Relaxed structures from a DFT study of a vacancy on Ga's site in GaAs (F-43m)

They can include metastable forms, forms that only their symmetry keeps from distorting, and reference structures, such as a clean host or a free molecule. Many lattices were held, and may come from another functional.

A supercell with the defect (32 As and 31 Ga atoms, charge -3), relaxed in r2SCAN:
63
Lattice="0 11.3437 0 -11.3437 0 0 0 0 11.3437" pbc="T T T"
Ga -5.673 -0.001 -0.001
Ga -5.673 5.671 -0.001
Ga -0.001 5.671 -0.001
Ga -8.576 2.768 0.084
Ga -2.769 8.575 0.084
As -10.075 1.269 1.269
As -1.27 10.074 1.269
As -4.227 1.411 1.411
As -7.096 4.248 1.41
As -1.413 4.225 1.411
As -9.933 7.117 1.411
As -4.249 7.094 1.41
As -7.119 9.931 1.411
Ga -8.576 0.084 2.768
Ga -11.261 2.768 2.768
Ga -5.667 2.821 2.821
Ga -8.523 5.677 2.821
Ga -2.822 5.665 2.821
Ga -5.679 8.522 2.821
Ga -0.085 8.575 2.768
Ga -2.769 11.259 2.768
As -7.096 1.41 4.248
As -1.413 1.411 4.225
As -9.934 4.248 4.248
As -4.25 4.249 4.249
As -7.096 7.094 4.249
As -1.411 7.095 4.248
As -9.933 9.931 4.225
As -4.249 9.932 4.248
Ga -5.673 -0.001 5.671
Ga -0.001 -0.001 5.671
Ga -8.523 2.821 5.677
Ga -2.822 2.821 5.665
Ga -5.673 5.671 5.671
Ga -0.001 5.671 5.671
Ga -8.523 8.522 5.665
Ga -2.822 8.522 5.677
As -9.933 1.411 7.117
As -4.25 1.41 7.094
As -7.096 4.248 7.094
As -1.411 4.248 7.095
As -9.934 7.094 7.094
As -4.25 7.094 7.094
As -7.096 9.933 7.095
As -1.413 9.931 7.117
Ga -5.679 2.821 8.522
Ga -8.523 5.665 8.522
Ga -2.822 5.677 8.522
Ga -5.667 8.522 8.522
Ga -2.769 0.084 8.575
Ga -0.085 2.768 8.575
Ga -11.26 8.575 8.575
Ga -8.576 11.259 8.575
As -7.119 1.411 9.931
As -9.933 4.225 9.932
As -4.249 4.248 9.933
As -7.096 7.094 9.933
As -1.413 7.117 9.931
As -4.227 9.931 9.931
As -1.27 1.269 10.074
As -10.075 10.073 10.074
Ga -2.769 2.768 11.259
Ga -8.576 8.574 11.259

A supercell with the defect (108 As and 107 Ga atoms, charge -3), relaxed in r2SCAN:
215
Lattice="0 17.0155 0 -17.0155 0 0 0 0 17.0155" pbc="T T T"
Ga -11.381 0 0
Ga -5.635 0 0
Ga -8.508 2.829 0
Ga 0 5.635 0
Ga -11.354 5.662 0.008
Ga -14.187 8.508 0
Ga -8.508 8.508 0
Ga -2.828 8.508 0
Ga -5.662 11.354 0.008
Ga 0 11.381 0
Ga -8.508 14.187 0
Ga -14.256 2.759 0.089
Ga -2.759 14.257 0.089
As -15.757 1.259 1.259
As -1.259 15.757 1.259
As -9.935 1.415 1.415
As -4.213 1.411 1.411
As -12.772 4.243 1.41
As -7.083 4.247 1.417
As -1.411 4.212 1.411
As -15.601 7.081 1.415
As -9.927 7.089 1.417
As -4.247 7.083 1.417
As -12.769 9.933 1.417
As -7.089 9.926 1.417
As -1.415 9.934 1.415
As -15.605 12.803 1.411
As -9.933 12.768 1.417
As -4.243 12.772 1.41
As -12.803 15.605 1.411
As -7.081 15.601 1.415
Ga -8.508 0 2.828
Ga -14.256 0.09 2.759
Ga -16.926 2.759 2.759
Ga -11.357 2.836 2.836
Ga -5.643 2.812 2.811
Ga -2.811 5.643 2.811
Ga -14.18 5.659 2.836
Ga -8.504 5.666 2.831
Ga -11.35 8.511 2.831
Ga -5.666 8.505 2.831
Ga 0 8.508 2.828
Ga -8.511 11.35 2.831
Ga -14.204 11.373 2.811
Ga -2.836 11.357 2.836
Ga -11.373 14.204 2.811
Ga -5.659 14.18 2.836
Ga -0.089 14.257 2.759
Ga -2.759 16.926 2.759
As -12.772 1.409 4.243
As -7.083 1.417 4.247
As -1.411 1.411 4.213
As -15.606 4.243 4.243
As -4.246 4.245 4.246
As -1.417 7.083 4.247
As -15.598 9.933 4.247
As -12.77 12.77 4.246
As -1.41 12.772 4.243
As -15.605 15.605 4.213
As -9.933 15.598 4.247
As -4.243 15.606 4.243
As -9.925 4.252 4.252
As -12.764 7.091 4.252
As -7.087 7.087 4.252
As -9.929 9.928 4.252
As -4.252 9.924 4.252
As -7.091 12.763 4.252
Ga 0 0 5.635
Ga -2.811 2.812 5.643
Ga -14.204 14.204 5.643
Ga -11.354 0.008 5.662
Ga -14.18 2.836 5.658
Ga -8.504 2.831 5.666
Ga -17.008 5.662 5.662
Ga -11.346 5.669 5.669
Ga -5.662 5.662 5.662
Ga -14.185 8.511 5.666
Ga -8.508 8.508 5.668
Ga -2.831 8.505 5.666
Ga -5.669 11.346 5.669
Ga -11.353 11.353 5.662
Ga -0.008 11.354 5.662
Ga -8.511 14.185 5.666
Ga -2.836 14.18 5.658
Ga -5.662 17.008 5.662
As -15.601 1.415 7.081
As -9.927 1.417 7.089
As -4.247 1.417 7.083
As -1.417 4.247 7.083
As -12.764 4.252 7.091
As -7.087 4.252 7.087
As -15.599 7.089 7.089
As -9.926 7.089 7.09
As -4.252 7.087 7.087
As -12.764 9.928 7.087
As -7.09 9.926 7.09
As -1.417 9.926 7.089
As -15.598 12.768 7.083
As -9.929 12.764 7.087
As -4.252 12.763 7.091
As -12.769 15.598 7.083
As -7.089 15.599 7.089
As -1.415 15.601 7.081
Ga -14.187 0 8.508
Ga -8.508 0 8.508
Ga -2.828 0 8.508
Ga -11.35 2.831 8.511
Ga -5.666 2.831 8.504
Ga 0 2.829 8.508
Ga -14.185 5.666 8.511
Ga -8.508 5.668 8.508
Ga -2.831 5.666 8.504
Ga -11.348 8.508 8.508
Ga -5.668 8.508 8.508
Ga 0 8.508 8.508
Ga -14.185 11.35 8.504
Ga -8.508 11.348 8.508
Ga -2.831 11.35 8.511
Ga -11.35 14.185 8.504
Ga -5.666 14.185 8.511
Ga 0 14.187 8.508
As -12.769 1.417 9.933
As -7.089 1.417 9.927
As -1.415 1.415 9.935
As -15.598 4.247 9.933
As -9.929 4.252 9.929
As -4.252 4.252 9.925
As -12.764 7.087 9.929
As -7.09 7.089 9.926
As -1.417 7.089 9.927
As -15.599 9.926 9.927
As -9.926 9.926 9.926
As -4.252 9.928 9.929
As -12.764 12.763 9.925
As -7.087 12.764 9.929
As -1.417 12.768 9.933
As -15.601 15.601 9.935
As -9.927 15.599 9.927
As -4.247 15.598 9.933
Ga -8.511 2.831 11.35
Ga -5.669 5.669 11.346
Ga -14.185 8.505 11.35
Ga -8.508 8.508 11.348
Ga -2.831 8.511 11.35
Ga -11.346 11.346 11.346
Ga -8.504 14.185 11.35
Ga -5.662 0.008 11.354
Ga 0 0 11.381
Ga -14.204 2.812 11.373
Ga -2.836 2.836 11.357
Ga -11.353 5.662 11.353
Ga -0.008 5.662 11.354
Ga -17.008 11.354 11.354
Ga -5.662 11.353 11.353
Ga -14.18 14.18 11.357
Ga -2.811 14.204 11.373
Ga -11.354 17.008 11.354
As -15.605 1.411 12.803
As -9.933 1.417 12.769
As -4.243 1.409 12.772
As -12.77 4.245 12.77
As -1.41 4.243 12.772
As -7.091 4.252 12.764
As -15.598 7.083 12.769
As -9.929 7.087 12.764
As -4.252 7.091 12.764
As -12.764 9.924 12.764
As -7.087 9.928 12.764
As -1.417 9.933 12.769
As -15.606 12.772 12.772
As -9.925 12.763 12.764
As -4.246 12.77 12.77
As -12.772 15.606 12.772
As -7.083 15.598 12.769
As -1.411 15.605 12.803
Ga -8.508 0 14.187
Ga -11.373 2.812 14.204
Ga -5.659 2.836 14.18
Ga -14.204 5.643 14.204
Ga -8.511 5.666 14.185
Ga -2.836 5.659 14.18
Ga -11.35 8.505 14.185
Ga -5.666 8.511 14.185
Ga 0 8.508 14.187
Ga -8.504 11.35 14.185
Ga -14.18 11.357 14.18
Ga -2.811 11.373 14.204
Ga -11.357 14.18 14.18
Ga -5.643 14.204 14.204
Ga -2.759 0.09 14.256
Ga -0.089 2.759 14.256
Ga -16.926 14.257 14.256
Ga -14.256 16.926 14.256
As -12.803 1.411 15.605
As -7.081 1.415 15.601
As -15.605 4.212 15.605
As -9.933 4.247 15.599
As -4.243 4.243 15.606
As -12.769 7.083 15.599
As -7.089 7.089 15.599
As -1.415 7.081 15.601
As -15.601 9.934 15.601
As -9.927 9.926 15.599
As -4.247 9.933 15.599
As -12.772 12.772 15.606
As -7.083 12.768 15.599
As -1.411 12.803 15.605
As -9.935 15.601 15.601
As -4.213 15.605 15.605
As -1.259 1.259 15.757
As -15.757 15.757 15.757
Ga -2.759 2.759 16.926
Ga -14.256 14.257 16.926
Ga -5.662 5.662 17.008
Ga -11.354 11.354 17.008

A supercell with the defect (32 As and 31 Ga atoms, charge -3), relaxed in HSE06 with r2SCAN's correction to the forces for the k-mesh:
63
Lattice="0 11.3332 0 -11.3332 0 0 0 0 11.3332" pbc="T T T"
Ga -5.667 0 0
Ga -5.667 5.666 0
Ga 0 5.666 0
Ga -8.568 2.765 0.084
Ga -2.767 8.567 0.085
As -10.067 1.266 1.264
As -1.266 10.067 1.266
As -4.221 1.41 1.41
As -7.089 4.245 1.409
As -1.41 4.222 1.41
As -9.923 7.112 1.41
As -4.245 7.088 1.41
As -7.111 9.923 1.41
Ga -8.569 0.084 2.765
Ga -11.249 2.765 2.765
Ga -5.661 2.818 2.819
Ga -8.515 5.672 2.819
Ga -2.819 5.66 2.819
Ga -5.674 8.514 2.819
Ga -0.085 8.567 2.767
Ga -2.767 11.248 2.767
As -7.089 1.409 4.243
As -1.41 1.41 4.221
As -9.924 4.244 4.243
As -4.245 4.245 4.245
As -7.088 7.088 4.245
As -1.41 7.088 4.245
As -9.923 9.923 4.221
As -4.245 9.924 4.245
Ga -5.667 0 5.667
Ga 0 0 5.667
Ga -8.514 2.819 5.672
Ga -2.819 2.818 5.661
Ga -5.667 5.666 5.667
Ga 0 5.666 5.667
Ga -8.515 8.514 5.661
Ga -2.819 8.514 5.674
As -9.922 1.411 7.11
As -4.243 1.409 7.089
As -7.087 4.246 7.087
As -1.409 4.245 7.089
As -9.924 7.09 7.089
As -4.245 7.088 7.088
As -7.089 9.924 7.089
As -1.41 9.923 7.111
Ga -5.672 2.819 8.514
Ga -8.514 5.661 8.514
Ga -2.819 5.672 8.515
Ga -5.661 8.514 8.515
Ga -2.765 0.084 8.569
Ga -0.084 2.765 8.568
Ga -11.249 8.568 8.568
Ga -8.568 11.25 8.568
As -7.11 1.411 9.922
As -9.922 4.223 9.922
As -4.243 4.244 9.924
As -7.089 7.09 9.924
As -1.41 7.112 9.923
As -4.221 9.923 9.923
As -1.264 1.266 10.067
As -10.067 10.069 10.067
Ga -2.765 2.765 11.249
Ga -8.569 8.568 11.249

A supercell with the defect (32 As and 31 Ga atoms, charge -3), relaxed in PBEsol with r2SCAN's correction to the forces for the k-mesh:
63
Lattice="0 11.3667 0 -11.3667 0 0 0 0 11.3667" pbc="T T T"
Ga -5.684 0 0
Ga -5.684 5.683 0
Ga 0 5.683 0
Ga -8.604 2.762 0.087
Ga -2.763 8.604 0.087
As -10.135 1.232 1.231
As -1.231 10.135 1.231
As -4.23 1.414 1.413
As -1.413 4.231 1.413
As -7.115 4.251 1.41
As -9.953 7.137 1.413
As -4.251 7.116 1.41
As -7.136 9.953 1.413
Ga -8.604 0.087 2.763
Ga -11.28 2.762 2.763
Ga -5.678 2.826 2.826
Ga -8.541 5.689 2.826
Ga -2.826 5.677 2.826
Ga -5.69 8.54 2.826
Ga -0.088 8.604 2.763
Ga -2.763 11.279 2.763
As -1.413 1.414 4.23
As -9.953 9.953 4.23
As -7.115 1.411 4.251
As -9.956 4.251 4.251
As -4.257 4.258 4.257
As -7.109 7.11 4.257
As -1.41 7.116 4.251
As -4.251 9.957 4.251
Ga -5.684 0 5.684
Ga 0 0 5.684
Ga -8.541 2.826 5.69
Ga -2.826 2.826 5.678
Ga -5.684 5.683 5.684
Ga 0 5.683 5.684
Ga -8.541 8.54 5.678
Ga -2.826 8.54 5.69
As -9.953 1.414 7.136
As -4.251 1.411 7.115
As -7.109 4.258 7.109
As -1.41 4.251 7.115
As -9.956 7.116 7.115
As -4.257 7.11 7.109
As -7.115 9.957 7.115
As -1.413 9.953 7.136
Ga -5.69 2.826 8.541
Ga -8.541 5.677 8.541
Ga -2.826 5.689 8.541
Ga -5.678 8.54 8.541
Ga -2.763 0.087 8.604
Ga -0.088 2.762 8.604
Ga -11.28 8.604 8.604
Ga -8.604 11.279 8.604
As -7.136 1.414 9.953
As -9.953 4.231 9.953
As -4.251 4.251 9.956
As -7.115 7.116 9.956
As -1.413 7.137 9.953
As -4.23 9.953 9.953
As -1.231 1.232 10.135
As -10.135 10.135 10.135
Ga -2.763 2.762 11.28
Ga -8.604 8.604 11.28
